Computed properties of Nb3V (Pmma)

The starting structure is that of Nb (Im-3m), with 1/4 of the Nb replaced by V in one ordered arrangement.

Structure relaxed by PBEsol in the program VASP. Relaxed separately: the machine-learned potential PET-OMat-S.

Computing times, on virtual CPUs of a shared server
Method | k-points | One run
PBEsol (VASP) | 11×8×4 | 3.5 min on 2 CPUs
r2SCAN (VASP) | 11×8×4 | 3.9 min on 4 CPUs
PET-OMat-S | n/a | under 1 s on 1 CPU
One run is the wall time to compute the 8-atom cell from scratch, at fixed geometry with those k-points, plus any analysis of its bands, orbitals and charges, which differs between methods.

The density of states is a broadened average over interpolated bands, and can be 20% or more from the value at the Fermi level itself.

The crystal is orthorhombic (Pmma). Its primitive cell in extended XYZ format, in Å:
8
Lattice="3.2022 0 0 0 4.5281 0 0 0 9.0584" pbc="T T T"
V 0.801 2.264 0.993
V 2.402 2.264 8.066
Nb 2.402 0 5.703
Nb 0.801 0 3.356
Nb 2.402 0 1.083
Nb 0.801 0 7.975
Nb 0.801 2.264 5.763
Nb 2.402 2.264 3.295

Property | PBEsol | PET-OMat-S
Formation energy (eV/atom) | 0.040 | 0.052
Volume per atom (Å³) | 16.42 | 17.20
Bulk modulus (GPa) | 183 | n/a
Density of states at E_F (states/eV per atom) | 1.43 | n/a
Shear modulus (GPa) | 36 | n/a
Debye temperature from elasticity (K) | 275 | n/a
Highest phonon at Γ (cm⁻¹) | 244 | 234

It has no band gap in PBEsol, and the states at the Fermi level are mainly Nb d and V d.

At 0 K, PBEsol finds no imaginary vibration at the zone centre, though PET-OMat-S finds almost no stiffness against one strain. In PBEsol it is unstable against its elements.